Relaxed structures from a DFT study of Ge on S's site in CdS (P63mc)

They can include metastable forms and reference structures, such as a clean host or a free molecule. Learned potentials proposed many of the starting structures, and made any amorphous part.

A periodic cell (Cd24GeS23, charge +4), relaxed in DD-RSH-CAM:
48
Lattice="8.2872 0 -6.7361 -4.1436 7.1769 -6.7361 4.1436 7.1769 6.7361" pbc="T T T"
Cd 4.155 5.005 -10.124
Cd 0.734 7.787 -9.214
S 4.169 4.869 -7.608
S 6.29 8.354 -7.439
S 2.039 8.343 -7.261
Cd -1.956 6.025 -6.797
Cd 4.188 9.533 -6.815
Cd 6.208 12.986 -6.821
Cd 6.252 5.927 -6.708
Cd 8.336 9.6 -6.614
Cd 2.171 5.935 -6.512
Cd 0.015 9.672 -6.488
Ge 6.684 1.495 -4.956
S 4.456 2.312 -4.399
S -2.048 6.104 -4.268
S 4.201 9.583 -4.272
S 6.237 5.991 -4.198
S 6.215 13.539 -4.241
S 8.253 9.712 -4.058
S 2.206 5.978 -4.033
S 0.082 9.676 -4.027
Cd 6.187 8.383 -3.354
Cd 4.157 11.868 -3.399
Cd 4.268 4.705 -3.316
Cd 0.025 5.002 -3.336
Cd 8.378 5.261 -3.299
Cd 2.19 8.414 -3.306
Cd 0.101 12.058 -3.217
Cd -1.639 8.223 -3.107
S 2.439 1.14 -1.161
Cd 0.27 2.367 -1.103
S 8.289 4.736 -0.892
S 4.28 12.048 -0.881
S 4.165 4.734 -0.823
S 0.062 4.792 -0.794
S 6.176 8.335 -0.799
S 2.1 8.431 -0.755
S 0.086 11.993 -0.71
S 10.479 8.37 -0.609
Cd 8.216 9.64 -0.386
Cd 2.157 6.017 -0.059
Cd 6.215 5.917 -0.037
Cd 4.152 9.66 -0.026
S 2.22 6.041 2.524
S 6.302 5.951 2.488
S 4.176 9.717 2.624
Cd 6.232 8.374 2.908
Cd 2.053 8.455 3.082

A periodic cell (Cd24GeS23, charge +3, net moment 1 μB), relaxed in DD-RSH-CAM:
48
Lattice="8.2872 0 -6.7361 -4.1436 7.1769 -6.7361 4.1436 7.1769 6.7361" pbc="T T T"
Cd 4.069 4.804 -9.998
Cd 1.61 8.158 -9.879
S 4.087 4.818 -7.492
S 6.131 8.346 -7.542
S 1.976 8.38 -7.471
Cd 6.142 5.975 -6.665
Cd 4.068 9.553 -6.722
Cd 8.126 9.643 -6.704
Cd 6.17 13.158 -6.689
Cd 2.029 5.992 -6.607
S 4.133 2.456 -4.242
S -2.136 5.931 -4.173
S 6.092 6.091 -4.165
S 4.084 9.618 -4.21
S 8.11 9.634 -4.194
S -0.071 9.653 -4.188
S 6.18 13.166 -4.174
S 1.996 6.041 -4.058
Cd -0.039 4.755 -3.488
Cd 10.077 8.321 -3.523
Cd 4.091 4.811 -3.354
Cd 2.041 8.491 -3.364
Cd 6.08 8.455 -3.256
Cd 4.121 11.942 -3.281
Cd 8.038 4.995 -3.173
Cd -1.7 8.132 -3.198
Cd -0.144 2.206 -1.061
S 10.128 8.277 -0.981
S 2.064 1.152 -0.876
S 4.161 4.785 -0.841
S 8.251 4.764 -0.77
S 1.972 8.566 -0.822
S -0.072 12.012 -0.81
S 6.099 8.376 -0.739
S 4.129 11.979 -0.742
S 0.033 4.714 -0.56
Cd 2.222 6.201 -0.316
Cd 4.037 2.435 0.027
Cd 8.183 9.596 -0.043
Cd 2.024 13.128 0.001
Cd 6.193 5.987 0.055
Cd 4.084 9.615 0.103
Ge 1.117 3.817 1.454
S 2.036 5.862 2.333
S 6.217 5.961 2.567
S 4.038 9.479 2.72
Cd 6.272 8.338 3.289
Cd 4.157 4.853 3.436

A periodic cell (Cd24GeS23, charge +2), relaxed in DD-RSH-CAM:
48
Lattice="8.2872 0 -6.7361 -4.1436 7.1769 -6.7361 4.1436 7.1769 6.7361" pbc="T T T"
Cd 4.184 4.775 -10.059
Cd 1.742 8.149 -9.99
Cd 5.765 8.615 -9.923
S 2.171 8.342 -7.559
S 4.141 4.766 -7.53
S 6.158 8.337 -7.464
Cd 2.075 5.941 -6.694
Cd -2.108 6.007 -6.652
Cd 8.203 9.588 -6.713
Cd 6.2 13.094 -6.738
Cd 6.186 5.934 -6.641
Cd 4.175 9.573 -6.539
S -0.179 9.661 -4.254
S 4.176 2.439 -4.234
S 2.05 5.992 -4.162
S 8.209 9.561 -4.183
S 6.222 13.091 -4.201
S 6.378 5.827 -4.12
S -2.187 6.214 -4.133
S 4.108 9.505 -4.052
Cd 10.215 8.282 -3.451
Cd 4.179 4.838 -3.374
Cd -0.119 4.928 -3.412
Cd 6.214 8.251 -3.3
Cd 1.991 8.356 -3.323
Cd 4.167 11.903 -3.266
Cd 0.165 12.054 -3.294
Cd 8.273 4.281 -3.223
S 2.14 1.182 -0.887
S 10.28 8.28 -0.904
Cd -0.041 2.351 -0.847
S 8.266 4.714 -0.759
S -0.015 4.823 -0.845
S 4.157 4.793 -0.839
S 6.159 8.369 -0.765
S 2.022 8.468 -0.805
S 0.008 11.971 -0.804
S 4.11 11.987 -0.736
Cd 2.104 6.08 -0.171
Cd 4.269 2.383 -0.12
Cd 6.218 5.975 0.003
Cd 8.256 9.552 -0.044
Cd 4.122 9.598 0.079
Ge 1.887 3.468 1.541
S 2.084 5.768 2.446
S 6.317 5.998 2.533
S 4.054 9.584 2.665
Cd 6.236 8.401 3.274

A periodic cell (Cd24GeS23, charge +1, net moment 3 μB), relaxed in DD-RSH-CAM:
48
Lattice="8.2872 0 -6.7361 -4.1436 7.1769 -6.7361 4.1436 7.1769 6.7361" pbc="T T T"
Cd 4.15 4.776 -10.093
Cd 1.858 8.25 -10.019
S 4.134 4.776 -7.568
S 2.062 8.354 -7.535
S 6.216 8.367 -7.539
Cd 2.063 5.947 -6.725
Cd 6.191 5.961 -6.739
Cd 4.136 9.559 -6.741
Cd 6.22 13.142 -6.738
S 4.128 2.417 -4.223
Ge 8.295 2.392 -4.221
S -2.07 5.953 -4.221
S 2.077 5.99 -4.198
S 6.189 6.005 -4.21
S 0.04 9.597 -4.207
S 4.147 9.574 -4.217
S 8.283 9.573 -4.2
S 6.218 13.126 -4.208
Cd 0.02 4.777 -3.403
Cd 4.136 4.796 -3.356
Cd 2.104 8.374 -3.367
Cd 6.207 8.402 -3.368
Cd 4.134 11.943 -3.366
Cd 8.296 5.052 -3.286
Cd -1.835 8.249 -3.283
Cd 0.023 11.978 -3.35
S 2.104 1.17 -0.854
S -0.011 4.81 -0.855
S 10.318 8.344 -0.862
S 4.138 4.777 -0.833
S 8.275 4.78 -0.806
S 2.062 8.372 -0.838
S 6.202 8.358 -0.839
S 4.143 11.945 -0.836
S -0.008 11.954 -0.828
Cd -0.007 2.378 -0.306
Cd 4.14 2.403 0
Cd 2.075 5.984 -0.031
Cd 6.189 5.98 0.008
Cd 0.01 9.572 0.009
Cd 4.137 9.554 -0.011
Cd 8.261 9.563 -0.025
Cd 2.074 13.129 -0.024
S 2.111 5.992 2.508
S 6.228 5.98 2.535
S 4.151 9.567 2.532
Cd 2.069 8.389 3.327
Cd 6.215 8.365 3.336

A periodic cell (Cd24GeS23, net moment 2 μB), relaxed in DD-RSH-CAM:
48
Lattice="8.2872 0 -6.7361 -4.1436 7.1769 -6.7361 4.1436 7.1769 6.7361" pbc="T T T"
Cd 4.146 4.801 -10.112
S 4.147 4.786 -7.579
S 6.217 8.35 -7.649
S 2.084 8.363 -7.494
Cd 4.184 9.58 -6.766
Cd 8.263 9.556 -6.772
Cd 2.074 5.949 -6.724
Cd 6.222 5.975 -6.747
Cd 0.01 9.582 -6.718
S 4.112 2.44 -4.236
Ge 8.309 2.453 -4.198
S -2.019 5.863 -4.239
S 2.062 5.987 -4.192
S 6.15 6.088 -4.218
S 0.055 9.588 -4.194
S 4.149 9.6 -4.223
S 8.281 9.595 -4.23
S 6.225 13.213 -4.172
Cd -1.957 8.248 -3.483
Cd 4.145 4.821 -3.369
Cd 2.114 8.376 -3.365
Cd 6.213 8.446 -3.354
Cd 4.147 11.981 -3.397
Cd 6.069 1.219 -3.258
Cd 0.046 4.729 -3.345
Cd 8.142 4.876 -3.247
S 2.187 1.121 -0.92
S 10.366 8.371 -0.881
S 4.167 11.933 -0.86
S -0.006 4.722 -0.812
S 4.12 4.783 -0.833
S 2.062 8.351 -0.828
S 6.221 8.374 -0.824
S -0.019 11.961 -0.824
S 8.279 4.834 -0.723
Cd 0.102 2.258 -0.134
Cd 2.038 5.958 0.017
Cd 6.168 5.988 0.021
Cd 10.373 6.017 0.028
Cd 4.136 9.555 -0.018
Cd 8.31 9.569 -0.035
Cd 2.09 13.106 -0.034
S 6.185 5.956 2.547
S 4.144 9.54 2.517
S 2.002 5.963 2.553
Cd 2.051 8.365 3.313
Cd 6.223 8.353 3.295
Cd 4.087 4.8 3.378

A periodic cell (Cd24GeS23, charge -1, net moment 1 μB), relaxed in DD-RSH-CAM:
48
Lattice="8.2872 0 -6.7361 -4.1436 7.1769 -6.7361 4.1436 7.1769 6.7361" pbc="T T T"
Cd 6.115 8.193 -10.107
Cd 2.196 8.362 -9.898
S 4.159 4.763 -7.586
S 6.231 8.342 -7.542
S 2.047 8.358 -7.382
Cd 4.175 9.6 -6.775
Cd 4.229 2.37 -6.738
Cd 2.092 5.928 -6.722
Cd 6.228 5.954 -6.712
Cd -0.059 9.555 -6.665
Ge 8.308 2.469 -4.261
S -2.034 5.843 -4.278
S 4.245 2.354 -4.205
S 2.127 5.963 -4.195
S 6.128 6.096 -4.19
S 4.132 9.601 -4.214
S 8.301 9.57 -4.223
S 6.207 13.166 -4.163
S -0.06 9.515 -4.138
Cd 4.177 4.729 -3.357
Cd 0.057 4.752 -3.439
Cd 8.176 4.852 -3.359
Cd 2.069 8.375 -3.412
Cd 6.207 8.454 -3.353
Cd 4.13 11.979 -3.391
Cd 8.285 11.956 -3.396
S 2.15 1.151 -0.976
S -0.005 4.84 -0.937
S 2.085 8.374 -0.862
S 10.426 8.395 -0.89
S 4.155 11.951 -0.85
S 4.124 4.761 -0.815
S 8.306 4.846 -0.779
S 6.257 8.376 -0.815
S -0.027 11.96 -0.84
Cd 0.14 2.428 -0.07
Cd 2.062 13.159 -0.067
Cd 2.04 5.979 -0.01
Cd 6.196 5.964 -0.004
Cd 10.375 6.048 0.034
Cd 0.006 9.561 -0.029
Cd 4.158 9.557 -0.043
S 6.165 5.932 2.529
S 2.04 6.02 2.519
S 4.195 9.54 2.484
Cd 6.291 8.349 3.247
Cd 2.105 8.391 3.332
Cd 4.059 4.756 3.353

A periodic cell (Cd24GeS23, charge -2), relaxed in DD-RSH-CAM:
48
Lattice="8.2872 0 -6.7361 -4.1436 7.1769 -6.7361 4.1436 7.1769 6.7361" pbc="T T T"
Cd 4.177 4.876 -10.109
Cd 2.091 8.398 -10.067
Cd 6.198 8.394 -10.051
S 4.161 4.777 -7.563
S 1.99 8.343 -7.47
S 6.257 8.318 -7.459
Cd 4.128 9.555 -6.866
Cd -2.098 6.019 -6.754
Cd 8.27 2.4 -6.695
Cd 2.072 5.949 -6.75
Cd 6.256 5.924 -6.662
Cd -0.082 9.531 -6.664
S 4.157 9.565 -4.265
S 4.077 2.369 -4.24
Ge 8.29 2.387 -4.179
S 2.154 5.95 -4.212
S -2.012 5.953 -4.239
S 8.294 9.649 -4.209
S 6.221 6.039 -4.144
S 0.083 9.55 -4.146
S 6.167 13.106 -4.142
Cd 4.22 4.722 -3.371
Cd 0.05 4.795 -3.448
Cd 2.142 8.343 -3.399
Cd 6.229 8.427 -3.407
Cd 4.097 11.921 -3.396
Cd 8.34 4.756 -3.334
S 2.067 1.181 -0.929
S -0.011 4.804 -0.943
S 2.071 8.357 -0.853
S 6.206 8.37 -0.856
S 10.329 8.351 -0.926
S 4.122 4.747 -0.824
S -0.028 11.976 -0.83
S 4.118 11.95 -0.848
S 8.292 4.836 -0.737
Cd 2.028 5.94 -0.022
Cd 6.183 5.968 -0.01
Cd 8.314 9.542 -0.021
Cd 0.008 9.582 -0.009
Cd 4.136 9.558 -0.041
Cd 10.358 6.032 0.073
S 6.167 5.945 2.527
S 2.101 6.07 2.493
S 4.152 9.581 2.477
Cd 6.194 8.343 3.306
Cd 2.068 8.428 3.309
Cd 4.072 4.767 3.357

A periodic cell (Cd24GeS23, charge -1, net moment 1 μB), relaxed in DD-RSH-CAM:
48
Lattice="8.2872 0 -6.7361 -4.1436 7.1769 -6.7361 4.1436 7.1769 6.7361" pbc="T T T"
Cd 4.187 4.822 -10.116
Cd 6.128 8.232 -10.013
Cd 2.097 8.378 -9.942
S 4.164 4.78 -7.575
S 6.244 8.325 -7.462
S 2.036 8.376 -7.426
Cd 4.168 9.583 -6.765
Cd 2.088 5.949 -6.738
Cd 6.254 5.923 -6.675
Cd -0.08 9.551 -6.657
Ge 8.35 2.434 -4.275
S -2.007 5.89 -4.264
S 4.204 2.379 -4.23
S 2.127 5.972 -4.207
S 6.163 6.081 -4.158
S 4.123 9.606 -4.202
S 8.297 9.613 -4.217
S 6.229 13.185 -4.163
S -0.049 9.523 -4.132
Cd 0.062 4.751 -3.444
Cd 4.18 4.755 -3.358
Cd 2.068 8.373 -3.392
Cd 6.212 8.461 -3.377
Cd 4.137 11.99 -3.398
Cd 8.175 4.79 -3.29
S 2.1 1.184 -0.952
S 10.336 8.352 -0.951
S -0.013 4.802 -0.941
S 4.146 11.972 -0.856
S 4.121 4.755 -0.817
S 2.073 8.352 -0.845
S 6.222 8.379 -0.835
S -0.014 11.971 -0.842
S 8.29 4.835 -0.727
Cd -0.013 2.376 -0.074
Cd 4.136 9.575 -0.056
Cd 2.023 5.942 -0.011
Cd 6.175 5.98 0
Cd 10.378 6.032 0.032
Cd 0.016 9.58 -0.019
Cd 8.327 9.551 -0.035
Cd 2.061 13.193 -0.049
S 2.02 5.972 2.516
S 6.173 5.954 2.534
S 4.175 9.54 2.471
Cd 4.074 4.764 3.349
Cd 2.079 8.365 3.267
Cd 6.262 8.362 3.278

A periodic cell (Cd24GeS23, charge +2, net moment 2 μB), relaxed in DD-RSH-CAM:
48
Lattice="8.2872 0 -6.7361 -4.1436 7.1769 -6.7361 4.1436 7.1769 6.7361" pbc="T T T"
Cd 1.759 8.207 -9.972
S 4.124 4.755 -7.595
S 2.127 8.364 -7.559
S 6.219 8.375 -7.559
Cd 6.171 5.966 -6.791
Cd 6.247 13.122 -6.752
Cd 2.078 5.955 -6.745
Cd 0.055 9.548 -6.71
Cd 4.174 9.557 -6.701
Ge 9.091 3.146 -4.404
S -2.142 6 -4.262
S 6.009 6.114 -4.256
S 4.165 2.436 -4.237
S 2.04 5.97 -4.224
S 0.17 9.496 -4.2
S 4.124 9.626 -4.183
S 8.267 9.558 -4.214
S 6.213 13.161 -4.222
Cd -0.056 4.809 -3.512
Cd 2.094 1.255 -3.366
Cd 4.095 12.001 -3.378
Cd 8.265 11.963 -3.37
Cd 4.055 4.791 -3.329
Cd -1.798 8.262 -3.298
Cd 2.189 8.294 -3.284
Cd 6.166 8.474 -3.33
Cd 10.362 8.709 -3.266
Cd 0.031 11.84 -3.323
Cd 7.811 5.151 -2.972
S -0.086 4.818 -0.974
S 2.137 1.203 -0.847
S 4.139 4.751 -0.812
S 2.095 8.292 -0.753
S 10.383 8.346 -0.815
S 6.218 8.357 -0.819
S -0.006 11.919 -0.82
S 4.139 11.975 -0.845
S 8.205 4.834 -0.607
Cd 0.046 2.432 -0.266
Cd 2.011 5.878 -0.091
Cd 4.149 9.588 -0.057
Cd 2.059 13.158 -0.063
Cd 0.028 9.528 -0.016
Cd 8.28 9.56 -0.035
Cd 6.082 6.034 0.143
S 1.824 5.224 2.434
S 4.162 9.558 2.491
S 6.128 6.027 2.64

A periodic cell (Cd24GeS23, charge +1, net moment 1 μB), relaxed in DD-RSH-CAM:
48
Lattice="8.2872 0 -6.7361 -4.1436 7.1769 -6.7361 4.1436 7.1769 6.7361" pbc="T T T"
Cd 2.577 8.404 -10.052
Cd 5.628 7.882 -9.776
S 4.133 4.764 -7.587
S 2.025 8.467 -7.495
S 6.144 8.29 -7.386
Cd 2.097 6.041 -6.806
Cd 8.235 9.568 -6.817
Cd 4.169 2.394 -6.701
Cd 4.114 9.607 -6.673
Cd 6.245 13.197 -6.701
Cd 6.185 5.882 -6.628
Ge 9.025 2.825 -4.503
S -2.102 5.805 -4.268
S 2.181 5.934 -4.256
S 8.319 9.515 -4.275
S -1.077 9.712 -4.283
S 4.448 2.264 -4.183
S 4.211 9.659 -4.152
S 6.255 13.202 -4.168
S 6.151 5.994 -4.117
Cd 0.06 4.849 -3.447
Cd 8.235 11.84 -3.395
Cd 4.17 4.605 -3.331
Cd 8.339 5.168 -3.281
Cd 6.277 8.407 -3.344
Cd 4.156 12.061 -3.322
Cd 2.542 8.121 -3.223
S 2.072 1.104 -0.995
S -0.019 4.904 -0.927
S 10.376 8.399 -0.86
S -0.05 11.941 -0.889
S 4.089 4.771 -0.809
S 8.316 4.814 -0.803
S 2.086 8.432 -0.834
S 6.242 8.365 -0.806
S 4.157 11.992 -0.805
Cd 0.056 2.456 -0.409
Cd 2.022 13.118 -0.061
Cd 3.988 2.378 0.006
Cd 2.045 6.023 -0.015
Cd 6.19 5.95 -0.035
Cd 4.187 9.604 0.009
S 6.158 5.852 2.498
S 2.093 6.223 2.485
S 4.334 9.609 2.534
Cd 6.405 8.275 3.215
Cd 3.989 4.814 3.327
Cd 2.194 8.568 3.348

A periodic cell (Cd24GeS23, charge +4), relaxed in DD-RSH-CAM:
48
Lattice="8.2872 0 -6.7361 -4.1436 7.1769 -6.7361 4.1436 7.1769 6.7361" pbc="T T T"
Cd 1.75 8.111 -9.84
S 6.154 8.385 -7.619
S 4.121 4.684 -7.469
S 2.016 8.303 -7.428
Cd 6.073 6.05 -6.823
Cd 4.081 9.539 -6.79
Cd 8.223 9.577 -6.78
Cd -0.068 9.547 -6.706
Cd 2.08 5.907 -6.619
Cd 6.287 13.081 -6.502
Ge 8.29 4.223 -4.889
S 4.274 2.347 -4.281
S 4.1 9.54 -4.254
S 8.212 9.525 -4.25
S -2.08 5.835 -4.204
S 6.531 5.84 -4.234
S -0.009 9.57 -4.193
S 2.222 5.952 -4.063
S 6.259 13.068 -4.036
Cd 0.095 4.753 -3.706
Cd 4.344 4.697 -3.384
Cd 6.111 8.44 -3.395
Cd 2.291 1.08 -3.35
Cd -1.702 8.075 -3.29
Cd 2.077 8.394 -3.335
Cd -0.133 11.919 -3.309
Cd 4.119 11.871 -3.299
Cd 8.317 11.843 -3.24
Cd 8.43 6.319 -2.471
S 10.125 8.079 -1.169
Cd -0.146 2.15 -1.136
S 4.196 4.699 -0.873
S 6.23 8.189 -0.878
S 2.06 1.113 -0.804
S 2.052 8.394 -0.78
S -0.054 11.949 -0.816
S 4.179 11.887 -0.746
S -0.079 4.636 -0.554
S 8.282 4.805 -0.575
Cd 2.15 5.966 -0.357
Cd 8.278 9.446 -0.071
Cd 2.06 13.047 -0.051
Cd 4.224 9.485 -0.041
Cd 6.134 5.879 0.215
S 1.856 5.757 2.346
S 4.278 9.454 2.619
S 6.141 5.883 2.696
Cd 2.064 8.361 2.873

A periodic cell (Cd24GeS23, charge +3, atomic moments summing to 0.5 μB), relaxed in r2SCAN+rVV10:
48
Lattice="8.2872 0 -6.7361 -4.1436 7.1769 -6.7361 4.1436 7.1769 6.7361" pbc="T T T"
Cd 2.102 8.064 -9.921
S 4.121 4.808 -7.578
S 6.225 8.296 -7.476
S 2.097 8.357 -7.506
Cd 6.218 5.877 -6.716
Cd 2.07 5.966 -6.674
Cd 0.012 9.536 -6.684
Cd 4.175 9.522 -6.701
Cd 6.231 13.113 -6.685
Cd 8.261 9.521 -6.579
Ge 6.544 2.643 -5.286
S 4.306 2.405 -4.408
S -2.117 5.94 -4.244
S 6.182 5.91 -4.198
S 2.102 6 -4.161
S 4.13 9.512 -4.191
S 0.02 9.555 -4.173
S 6.187 12.997 -4.178
S 8.279 9.458 -4.033
Cd 0.008 4.86 -3.446
Cd 8.296 11.896 -3.36
Cd 4.097 4.744 -3.325
Cd 6.121 8.291 -3.336
Cd 2.097 8.368 -3.265
Cd 8.322 5.201 -3.244
Cd -1.658 8.095 -3.15
Cd 4.155 11.819 -3.225
Cd 0.055 11.898 -3.243
Cd 0.238 2.356 -1.085
S 2.281 1.031 -0.98
S 0.027 4.8 -0.868
S 4.112 4.696 -0.831
S 8.345 4.721 -0.835
S 6.073 8.17 -0.796
S 2.026 8.363 -0.733
S 4.194 11.85 -0.714
S -0.023 11.889 -0.742
S 10.385 8.444 -0.585
Cd 7.991 9.594 -0.328
Cd 6.222 5.768 0.018
Cd 2.108 5.963 -0.01
Cd 2.086 13.041 -0.047
Cd 4.106 9.477 0.125
S 6.269 5.799 2.532
S 2.181 5.934 2.548
S 4.291 9.518 2.727
Cd 6.435 8.162 3.204
Cd 2.127 8.331 3.273
